Computed properties of Zr4IrZn3 (Pmmm)

Zr4IrZn3 was modelled from Hf4IrZn3 (Pmmm) by replacing Hf by Zr.

Method
The geometry is from PBEsol (our DFT code, 420 eV cutoff) under symmetry constraints. Values from the machine-learned potential PET-MAD-S 1.6 and r2SCAN (our DFT code) follow a separate relaxation.

Computing times, on virtual CPUs of a shared AMD EPYC server
Method | k-points | One run
PBEsol (our DFT code) | 11×8×4 | 51 s on 1 CPU
OFR2 (VASP) | 11×8×4 | not given
r2SCAN (our DFT code) | 11×8×4 | 52 s on 1 CPU
PET-MAD-S 1.6 | n/a | under 1 s on 1 CPU
One run is the wall time to compute the 8-atom cell from scratch, at fixed geometry with those k-points, plus any analysis of its bands, orbitals and charges, which differs between methods.

PBEsol: This metal's shear constants change too much with the k-mesh or smearing to give. The density of states is a broadened average over interpolated bands, and can be 20% or more from the value at the Fermi level itself.

Properties
Property | Method and value
Formation energy (eV/atom) | PBEsol gives −0.433, PET-MAD-S 1.6 gives −0.439, r2SCAN gives −0.468
Volume per atom (Å³) | PBEsol gives 17.63, PET-MAD-S 1.6 gives 18.12, r2SCAN gives 18.20
Bulk modulus (GPa) | PBEsol gives 132, PET-MAD-S 1.6 gives 119, r2SCAN gives 129
Density of states at E_F (states/eV per atom) | PBEsol gives 0.63, r2SCAN gives 0.56
Highest phonon at Γ (cm⁻¹) | PBEsol gives 249, PET-MAD-S 1.6 gives 232, r2SCAN gives 247

It has no band gap in PBEsol, and the states at the Fermi level are mainly Zr d.

Stability
At 0 K, PBEsol finds no imaginary vibration at the zone centre, though PET-MAD-S 1.6 finds a vibration that is very soft or unstable.

Structure
The crystal is orthorhombic (Pmmm). Its primitive cell in POSCAR format:
Zr4IrZn3
1.0
3.6128 0 0
0 4.4256 0
0 0 8.8202
Zn Zr Ir
3 4 1
Direct
0.5 0.5 0.5
0.5 0 0.2508
0.5 0 0.7492
0 0 0
0 0 0.5
0 0.5 0.2442
0 0.5 0.7558
0.5 0.5 0